Relaxed structures: In2Ga2Se3Te

In In2Ga2Se3Te, a fraction x of the Te atoms was replaced by S. Every composition used one cell of 16 atoms with 2 of these sites, and the atoms and the lattice relaxed.

In2Ga2Se3S (Fmm2), relaxed in PBEsol (VASP):
{"group": "Fmm2", "cell": {"a": 6.223, "b": 11.053, "c": 11.158}, "sites": [["Ga", "8d", 0.246, 0, 0.4976], ["In", "8b", 0.25, 0.25, 0.2486], ["S", "4a", 0, 0, 0.3439], ["Se", "4a", 0, 0, 0.6681], ["Se", "8c", 0, 0.1678, 0.9978]]}
